Relaxed structures: La3Mn3Al2C2

Hydrostatic pressure was applied to La3Mn3Al2C2. The atoms and the lattice relaxed at each pressure.

La3Mn3Al2C2 (P-4m2), at 4 GPa, spin-polarized, relaxed in PBEsol (Quantum ESPRESSO):
{"group": "P-4m2", "cell": {"a": 4.433, "c": 9.164}, "sites": [["Al", "1a", 0, 0, 0], ["Al", "1d", 0, 0, 0.5], ["C", "2f", 0.5, 0.5, 0.1961], ["La", "1c", 0.5, 0.5, 0.5], ["La", "2g", 0, 0.5, 0.2492], ["Mn", "1b", 0.5, 0.5, 0], ["Mn", "2g", 0, 0.5, 0.8326]]}

La3Mn3Al2C2 (P-4m2), at 8 GPa, spin-polarized, relaxed in PBEsol (Quantum ESPRESSO):
{"group": "P-4m2", "cell": {"a": 4.371, "c": 8.989}, "sites": [["Al", "1a", 0, 0, 0], ["Al", "1d", 0, 0, 0.5], ["C", "2f", 0.5, 0.5, 0.1986], ["La", "1c", 0.5, 0.5, 0.5], ["La", "2g", 0, 0.5, 0.254], ["Mn", "1b", 0.5, 0.5, 0], ["Mn", "2g", 0, 0.5, 0.8266]]}

La3Mn3Al2C2 (P-4m2), at 12 GPa, spin-polarized, relaxed in PBEsol (Quantum ESPRESSO):
{"group": "P-4m2", "cell": {"a": 4.313, "c": 8.87}, "sites": [["Al", "1a", 0, 0, 0], ["Al", "1d", 0, 0, 0.5], ["C", "2f", 0.5, 0.5, 0.2], ["La", "1c", 0.5, 0.5, 0.5], ["La", "2g", 0, 0.5, 0.2576], ["Mn", "1b", 0.5, 0.5, 0], ["Mn", "2g", 0, 0.5, 0.8226]]}
